Relaxed structures: LaYAsSb

One point defect at a time was put into LaYAsSb: La-on-Y antisite; As-on-Sb antisite; Sb interstitial. The perfect cell has 28 atoms. Its lattice was held, and the atoms relaxed.

A neutral La-on-Y antisite in LaYAsSb (R3m), 28-atom cell, relaxed in r2SCAN:
{"group": "R3", "cell": {"a": 11.573, "c": 21.558}, "sites": [["As", "3a", 0, 0, 0.109], ["As", "9b", 0.0466, 0.8093, 0.7754], ["As", "9b", 0.1386, 0.4219, 0.11], ["La", "3a", 0, 0, 0.367], ["La", "3a", 0, 0, 0.8574], ["La", "9b", 0.0507, 0.8118, 0.5236], ["La", "9b", 0.1452, 0.4286, 0.8578], ["Sb", "3a", 0, 0, 0.617], ["Sb", "9b", 0.0502, 0.8051, 0.2826], ["Sb", "9b", 0.1427, 0.4293, 0.6175], ["Y", "9b", 0.0464, 0.8098, 0.0345], ["Y", "9b", 0.1426, 0.4304, 0.3677]]}

A neutral La-on-Y antisite in LaYAsSb (R3m), 28-atom cell, relaxed in PBEsol:
{"group": "R3", "cell": {"a": 11.391, "c": 21.264}, "sites": [["As", "3a", 0, 0, 0.1089], ["As", "9b", 0.0466, 0.8092, 0.7755], ["As", "9b", 0.1388, 0.4219, 0.1099], ["La", "3a", 0, 0, 0.3671], ["La", "3a", 0, 0, 0.8572], ["La", "9b", 0.0508, 0.8122, 0.5233], ["La", "9b", 0.1456, 0.4287, 0.8578], ["Sb", "3a", 0, 0, 0.617], ["Sb", "9b", 0.0505, 0.8051, 0.2826], ["Sb", "9b", 0.1426, 0.4292, 0.6174], ["Y", "9b", 0.0463, 0.8097, 0.0347], ["Y", "9b", 0.1425, 0.4304, 0.3682]]}

A neutral As-on-Sb antisite in LaYAsSb (R3m), 28-atom cell, relaxed in r2SCAN:
{"group": "R3", "cell": {"a": 11.573, "c": 21.558}, "sites": [["As", "3a", 0, 0, 0.3316], ["As", "3a", 0, 0, 0.823], ["As", "9b", 0.0455, 0.8084, 0.49], ["As", "9b", 0.1417, 0.429, 0.823], ["La", "3a", 0, 0, 0.572], ["La", "9b", 0.0464, 0.8142, 0.2405], ["La", "9b", 0.1428, 0.4276, 0.5711], ["Sb", "9b", 0.0486, 0.8099, 0.9982], ["Sb", "9b", 0.1427, 0.4278, 0.332], ["Y", "3a", 0, 0, 0.082], ["Y", "9b", 0.0484, 0.8089, 0.7488], ["Y", "9b", 0.1497, 0.4373, 0.0796]]}

A neutral As-on-Sb antisite in LaYAsSb (R3m), 28-atom cell, relaxed in PBEsol:
{"group": "R3", "cell": {"a": 11.391, "c": 21.264}, "sites": [["As", "3a", 0, 0, 0.3314], ["As", "3a", 0, 0, 0.8229], ["As", "9b", 0.0453, 0.808, 0.4901], ["As", "9b", 0.1411, 0.4288, 0.8226], ["La", "3a", 0, 0, 0.5718], ["La", "9b", 0.046, 0.8143, 0.2403], ["La", "9b", 0.1428, 0.4276, 0.571], ["Sb", "9b", 0.0486, 0.8101, 0.9982], ["Sb", "9b", 0.1429, 0.428, 0.3319], ["Y", "3a", 0, 0, 0.0823], ["Y", "9b", 0.0484, 0.8089, 0.7491], ["Y", "9b", 0.1496, 0.4376, 0.0799]]}

A neutral Sb interstitial in LaYAsSb (R3m), 28-atom cell, relaxed in r2SCAN:
{"group": "R3", "cell": {"a": 11.573, "c": 21.558}, "sites": [["As", "3a", 0, 0, 0.1153], ["As", "9b", 0.0419, 0.807, 0.6263], ["As", "9b", 0.1388, 0.4236, 0.9621], ["La", "3a", 0, 0, 0.7089], ["La", "9b", 0.0513, 0.8126, 0.3751], ["La", "9b", 0.1402, 0.4192, 0.7069], ["Sb", "3a", 0, 0, 0.4684], ["Sb", "3a", 0, 0, 0.953], ["Sb", "9b", 0.0581, 0.8042, 0.1367], ["Sb", "9b", 0.1444, 0.4289, 0.4686], ["Y", "3a", 0, 0, 0.2373], ["Y", "9b", 0.0511, 0.8054, 0.8843], ["Y", "9b", 0.1402, 0.4341, 0.2205]]}

A neutral Sb interstitial in LaYAsSb (R3m), 28-atom cell, relaxed in PBEsol:
{"group": "R3", "cell": {"a": 11.391, "c": 21.264}, "sites": [["As", "3a", 0, 0, 0.1113], ["As", "9b", 0.0403, 0.8055, 0.626], ["As", "9b", 0.1385, 0.4238, 0.9621], ["La", "3a", 0, 0, 0.708], ["La", "9b", 0.0503, 0.8125, 0.3749], ["La", "9b", 0.1396, 0.417, 0.707], ["Sb", "3a", 0, 0, 0.4687], ["Sb", "3a", 0, 0, 0.9535], ["Sb", "9b", 0.0593, 0.8056, 0.1373], ["Sb", "9b", 0.1467, 0.4299, 0.4688], ["Y", "3a", 0, 0, 0.2358], ["Y", "9b", 0.0523, 0.8057, 0.885], ["Y", "9b", 0.1387, 0.4343, 0.221]]}
